Crystal record: Ni3AgCuIn (P-6m2)

The starting structure is that of Ni2In (P6_3/mmc), with 1/4 of the Ni replaced by Cu and 1/2 of the In replaced by Ag in one ordered arrangement.

Method
Structure relaxed by PBEsol in the program VASP. Relaxed separately: the machine-learned potential PET-OMat-S.

Computing times, on virtual CPUs of a shared server
Method | k-points | One run
PBEsol (VASP) | 10×10×7 | 94 s on 1 CPU
r2SCAN (VASP) | 10×10×7 | 2.2 min on 4 CPUs
PET-OMat-S | n/a | under 1 s on 1 CPU
One run is the wall time to compute the 6-atom cell from scratch, at fixed geometry with those k-points, plus any analysis of its bands, orbitals and charges, which differs between methods.

A machine-learned potential finds that this structure, once disturbed, distorts and gains at least 87 meV per atom. The density of states is a broadened average over interpolated bands, and can be 20% or more from the value at the Fermi level itself. The orbitals' densities at the program's own Fermi level add up to more than the PBEsol density of states. Two such values in three are over 10% too low, and some by half. The properties listed below are for a state with no moment on Ni.

Structure
The crystal is hexagonal, P-6m2 (No. 187), with a = 4.248 Å, c = 5.088 Å. Its sites are Ni 2g (0, 0, 0.250), 1c (1/3, 2/3, 0); Cu 1f (2/3, 1/3, 1/2); Ag 1d (1/3, 2/3, 1/2); In 1e (2/3, 1/3, 0).

Properties
Property | PBEsol | PET-OMat-S
Formation energy (eV/atom) | 0.136 | 0.148
Volume per atom (Å³) | 13.25 | 13.86
Density of states at E_F (states/eV per atom) | 0.64 | n/a

It has no band gap in PBEsol, and the states at the Fermi level are mainly Ni d.

Stability
At 0 K, PET-OMat-S finds it unstable against strain. In PBEsol it is unstable against its elements.